Relaxed structures: Cs2AuMnBr6

One point defect at a time was put into Cs2AuMnBr6: Au-on-Cs antisite; Cs interstitial; Au interstitial. The perfect cell has 30 atoms. Its lattice was held, and the atoms relaxed.

Cs2AuMnBr6 (I4/mmm), spin-polarized, relaxed in r2SCAN:
{"group": "I4/mmm", "cell": {"a": 7.901, "c": 10.838}, "sites": [["Au", "2b", 0, 0, 0.5], ["Br", "4e", 0, 0, 0.2733], ["Br", "8h", 0.2197, 0.2197, 0], ["Cs", "4d", 0, 0.5, 0.25], ["Mn", "2a", 0, 0, 0]]}

A neutral Au-on-Cs antisite in Cs2AuMnBr6 (I4/mmm), 30-atom cell, spin-polarized, relaxed in r2SCAN:
{"group": "I-4m2", "cell": {"a": 7.901, "c": 32.514}, "sites": [["Au", "2a", 0, 0, 0], ["Au", "2c", 0, 0.5, 0.25], ["Au", "4f", 0, 0.5, 0.5845], ["Br", "4f", 0, 0.5, 0.1741], ["Br", "4f", 0, 0.5, 0.5092], ["Br", "4f", 0, 0.5, 0.6596], ["Br", "8h", 0.2198, 0.2802, 0.75], ["Br", "16j", 0.2159, 0.2756, 0.0776], ["Cs", "2b", 0, 0, 0.5], ["Cs", "4e", 0, 0, 0.1647], ["Cs", "4e", 0, 0, 0.3342], ["Mn", "2d", 0, 0.5, 0.75], ["Mn", "4f", 0, 0.5, 0.0753]]}

A neutral Au-on-Cs antisite in Cs2AuMnBr6 (I4/mmm), 30-atom cell, spin-polarized, relaxed in PBEsol:
{"group": "I-4m2", "cell": {"a": 7.721, "c": 31.922}, "sites": [["Au", "2b", 0, 0, 0.5], ["Au", "2c", 0, 0.5, 0.25], ["Au", "4e", 0, 0, 0.1655], ["Br", "4e", 0, 0, 0.089], ["Br", "4e", 0, 0, 0.2421], ["Br", "4e", 0, 0, 0.4228], ["Br", "8g", 0.2224, 0.2224, 0], ["Br", "16j", 0.2178, 0.2273, 0.3276], ["Cs", "2d", 0, 0.5, 0.75], ["Cs", "4f", 0, 0.5, 0.0857], ["Cs", "4f", 0, 0.5, 0.5847], ["Mn", "2a", 0, 0, 0], ["Mn", "4e", 0, 0, 0.3259]]}

A neutral Cs interstitial in Cs2AuMnBr6 (I4/mmm), 30-atom cell, spin-polarized, relaxed in r2SCAN:
{"group": "C2/m", "cell": {"a": 11.173, "b": 11.173, "c": 17.19, "beta": 108.97}, "sites": [["Au", "2d", 0, 0.5, 0.5], ["Au", "4i", 0.1453, 0, 0.8216], ["Br", "4h", 0, 0.2259, 0.5], ["Br", "4i", 0.0642, 0, 0.6713], ["Br", "4i", 0.0927, 0.5, 0.2071], ["Br", "4i", 0.0993, 0.5, 0.6503], ["Br", "4i", 0.1268, 0, 0.1749], ["Br", "4i", 0.2058, 0, 0.9718], ["Br", "4i", 0.2296, 0, 0.5107], ["Br", "8j", 0.1531, 0.2829, 0.844], ["Cs", "2b", 0, 0.5, 0], ["Cs", "4g", 0, 0.1928, 0], ["Cs", "8j", 0.1714, 0.2435, 0.3421], ["Mn", "2c", 0, 0, 0.5], ["Mn", "4i", 0.1411, 0.5, 0.8098]]}

A neutral Cs interstitial in Cs2AuMnBr6 (I4/mmm), 30-atom cell, spin-polarized, relaxed in PBEsol:
{"group": "C2/m", "cell": {"a": 10.919, "b": 10.919, "c": 16.869, "beta": 108.88}, "sites": [["Au", "2d", 0, 0.5, 0.5], ["Au", "4i", 0.1487, 0, 0.8228], ["Br", "4h", 0, 0.228, 0.5], ["Br", "4i", 0.0654, 0, 0.67], ["Br", "4i", 0.0929, 0.5, 0.2072], ["Br", "4i", 0.1037, 0.5, 0.6526], ["Br", "4i", 0.1241, 0, 0.1738], ["Br", "4i", 0.2065, 0, 0.9751], ["Br", "4i", 0.2318, 0, 0.5102], ["Br", "8j", 0.1542, 0.2808, 0.844], ["Cs", "2b", 0, 0.5, 0], ["Cs", "4g", 0, 0.194, 0], ["Cs", "8j", 0.1697, 0.2436, 0.3425], ["Mn", "2c", 0, 0, 0.5], ["Mn", "4i", 0.1426, 0.5, 0.811]]}

A neutral Au interstitial in Cs2AuMnBr6 (I4/mmm), 30-atom cell, spin-polarized, relaxed in r2SCAN:
{"group": "C2/m", "cell": {"a": 11.173, "b": 11.173, "c": 17.19, "beta": 108.97}, "sites": [["Au", "2b", 0, 0.5, 0], ["Au", "2d", 0, 0.5, 0.5], ["Au", "4i", 0.1555, 0, 0.8295], ["Br", "4h", 0, 0.2227, 0.5], ["Br", "4i", 0.0513, 0.5, 0.6524], ["Br", "4i", 0.059, 0.5, 0.1521], ["Br", "4i", 0.1092, 0, 0.6785], ["Br", "4i", 0.1143, 0, 0.1804], ["Br", "4i", 0.2185, 0, 0.4929], ["Br", "4i", 0.2202, 0, 0.9819], ["Br", "8j", 0.1632, 0.2771, 0.8331], ["Cs", "4g", 0, 0.2079, 0], ["Cs", "8j", 0.1703, 0.2457, 0.3357], ["Mn", "2c", 0, 0, 0.5], ["Mn", "4i", 0.1643, 0.5, 0.8253]]}

A neutral Au interstitial in Cs2AuMnBr6 (I4/mmm), 30-atom cell, spin-polarized, relaxed in PBEsol:
{"group": "C2/m", "cell": {"a": 10.919, "b": 10.919, "c": 16.869, "beta": 108.88}, "sites": [["Au", "2b", 0, 0.5, 0], ["Au", "2d", 0, 0.5, 0.5], ["Au", "4i", 0.1544, 0, 0.8283], ["Br", "4h", 0, 0.2266, 0.5], ["Br", "4i", 0.0504, 0.5, 0.6554], ["Br", "4i", 0.0613, 0.5, 0.1549], ["Br", "4i", 0.1066, 0, 0.675], ["Br", "4i", 0.1141, 0, 0.18], ["Br", "4i", 0.2228, 0, 0.4934], ["Br", "4i", 0.2243, 0, 0.983], ["Br", "8j", 0.1633, 0.2757, 0.8333], ["Cs", "4g", 0, 0.207, 0], ["Cs", "8j", 0.1715, 0.2451, 0.337], ["Mn", "2c", 0, 0, 0.5], ["Mn", "4i", 0.1615, 0.5, 0.8225]]}
